Relaxed structures: ScAg2O4

Biaxial strain was applied to ScAg2O4 in the (001) plane. Positive strain is tensile. Indices refer to the conventional cell of the ordered crystal (I41/a). The atoms and the rest of the lattice relaxed, so that the only stress is the imposed one.

ScAg2O4 (I41/a), -2% biaxial strain in the (001) plane, relaxed in r2SCAN (VASP):
{"group": "I4_1/a", "origin": 2, "cell": {"a": 5.629, "c": 9.984}, "sites": [["Ag", "8c", 0, 0, 0], ["O", "16f", 0.1662, 0.4187, 0.8191], ["Sc", "4b", 0, 0.25, 0.625]]}

ScAg2O4 (I41/a), -2% biaxial strain in the (001) plane, relaxed in PBEsol (VASP):
{"group": "I4_1/a", "origin": 2, "cell": {"a": 5.602, "c": 9.893}, "sites": [["Ag", "8c", 0, 0, 0], ["O", "16f", 0.1658, 0.4176, 0.8182], ["Sc", "4b", 0, 0.25, 0.625]]}

ScAg2O4 (I41/a), -1% biaxial strain in the (001) plane, relaxed in r2SCAN (VASP):
{"group": "I4_1/a", "origin": 2, "cell": {"a": 5.687, "c": 9.896}, "sites": [["Ag", "8c", 0, 0, 0], ["O", "16f", 0.167, 0.4192, 0.8183], ["Sc", "4b", 0, 0.25, 0.625]]}

ScAg2O4 (I41/a), -1% biaxial strain in the (001) plane, relaxed in PBEsol (VASP):
{"group": "I4_1/a", "origin": 2, "cell": {"a": 5.659, "c": 9.803}, "sites": [["Ag", "8c", 0, 0, 0], ["O", "16f", 0.1667, 0.4182, 0.8174], ["Sc", "4b", 0, 0.25, 0.625]]}

ScAg2O4 (I41/a), +1% biaxial strain in the (001) plane, relaxed in r2SCAN (VASP):
{"group": "I4_1/a", "origin": 2, "cell": {"a": 5.801, "c": 9.73}, "sites": [["Ag", "8c", 0, 0, 0], ["O", "16f", 0.1682, 0.0797, 0.8166], ["Sc", "4b", 0, 0.25, 0.625]]}

ScAg2O4 (I41/a), +1% biaxial strain in the (001) plane, relaxed in PBEsol (VASP):
{"group": "I4_1/a", "origin": 2, "cell": {"a": 5.774, "c": 9.637}, "sites": [["Ag", "8c", 0, 0, 0], ["O", "16f", 0.1682, 0.4195, 0.8158], ["Sc", "4b", 0, 0.25, 0.625]]}

ScAg2O4 (I41/a), +2% biaxial strain in the (001) plane, relaxed in r2SCAN (VASP):
{"group": "I4_1/a", "origin": 2, "cell": {"a": 5.859, "c": 9.652}, "sites": [["Ag", "8c", 0, 0, 0], ["O", "16f", 0.1684, 0.0791, 0.8156], ["Sc", "4b", 0, 0.25, 0.625]]}

ScAg2O4 (I41/a), +2% biaxial strain in the (001) plane, relaxed in PBEsol (VASP):
{"group": "I4_1/a", "origin": 2, "cell": {"a": 5.831, "c": 9.559}, "sites": [["Ag", "8c", 0, 0, 0], ["O", "16f", 0.1686, 0.0798, 0.8149], ["Sc", "4b", 0, 0.25, 0.625]]}

ScAg2O4 (I41/a), +2% biaxial strain in the (001) plane, other dimensions held, relaxed in r2SCAN (VASP):
{"group": "I4_1/a", "origin": 2, "cell": {"a": 5.859, "c": 9.812}, "sites": [["Ag", "8c", 0, 0, 0], ["O", "16f", 0.1699, 0.0783, 0.8174], ["Sc", "4b", 0, 0.25, 0.625]]}

ScAg2O4 (I41/a), +2% biaxial strain in the (001) plane, other dimensions held, relaxed in PBEsol (VASP):
{"group": "I4_1/a", "origin": 2, "cell": {"a": 5.831, "c": 9.718}, "sites": [["Ag", "8c", 0, 0, 0], ["O", "16f", 0.1699, 0.0791, 0.8165], ["Sc", "4b", 0, 0.25, 0.625]]}
